Relaxed structures: TaS2

Sheets with different numbers of (0001) layers were taken from layered TaS2, stacked as in the bulk. Each sheet stands free in vacuum, and its atoms and in-plane lattice relaxed.

TaS2 (P63/mmc), relaxed in PBE+D3(BJ) (VASP):
{"group": "P6_3/mmc", "cell": {"a": 3.301, "c": 12.03}, "sites": [["S", "4f", "1/3", "2/3", 0.6198], ["Ta", "2c", "1/3", "2/3", 0.25]]}

A sheet of TaS2 (P63/mmc), 2 layers, relaxed in PBE+D3(BJ) (VASP):
6
Lattice="3.3059 0 0 -1.653 2.863 0 0 0 22.1485" pbc="T T F"
S 1.653 0.954 6.491
Ta 0 1.909 8.064
S 1.653 0.954 9.626
S 0 1.909 12.522
Ta 1.653 0.954 14.085
S 0 1.909 15.658

A sheet of TaS2 (P63/mmc), 2 layers, relaxed in LDA (SIESTA):
6
Lattice="3.2713 0 0 -1.6357 2.8331 0 0 0 22.1485" pbc="T T F"
S 1.636 0.944 6.566
Ta 0 1.889 8.124
S 1.636 0.944 9.675
S 0 1.889 12.474
Ta 1.636 0.944 14.024
S 0 1.889 15.583

A sheet of TaS2 (P63/mmc), 3 layers, relaxed in PBE+D3(BJ) (VASP):
9
Lattice="3.3041 0 0 -1.652 2.8614 0 0 0 28.1632" pbc="T T F"
S 1.652 0.954 6.489
Ta 0 1.908 8.064
S 1.652 0.954 9.626
S 0 1.908 12.516
Ta 1.652 0.954 14.082
S 0 1.908 15.647
S 1.652 0.954 18.537
Ta 0 1.908 20.1
S 1.652 0.954 21.674

A sheet of TaS2 (P63/mmc), 3 layers, relaxed in LDA (SIESTA):
9
Lattice="3.2707 0 0 -1.6353 2.8325 0 0 0 28.1632" pbc="T T F"
S 1.635 0.944 6.614
Ta 0 1.888 8.174
S 1.635 0.944 9.724
S 0 1.888 12.527
Ta 1.635 0.944 14.082
S 0 1.888 15.636
S 1.635 0.944 18.439
Ta 0 1.888 19.99
S 1.635 0.944 21.549

A sheet of TaS2 (P63/mmc), 4 layers, relaxed in PBE+D3(BJ) (VASP):
12
Lattice="3.3034 0 0 -1.6517 2.8608 0 0 0 34.178" pbc="T T F"
S 1.652 0.954 6.491
Ta 0 1.907 8.065
S 1.652 0.954 9.628
S 0 1.907 12.518
Ta 1.652 0.954 14.084
S 0 1.907 15.65
S 1.652 0.954 18.528
Ta 0 1.907 20.094
S 1.652 0.954 21.66
S 0 1.907 24.55
Ta 1.652 0.954 26.113
S 0 1.907 27.687

A sheet of TaS2 (P63/mmc), 4 layers, relaxed in LDA (SIESTA):
12
Lattice="3.2702 0 0 -1.6351 2.8321 0 0 0 34.178" pbc="T T F"
S 1.635 0.944 6.653
Ta 0 1.888 8.212
S 1.635 0.944 9.763
S 0 1.888 12.571
Ta 1.635 0.944 14.127
S 0 1.888 15.682
S 1.635 0.944 18.496
Ta 0 1.888 20.051
S 1.635 0.944 21.607
S 0 1.888 24.415
Ta 1.635 0.944 25.966
S 0 1.888 27.525
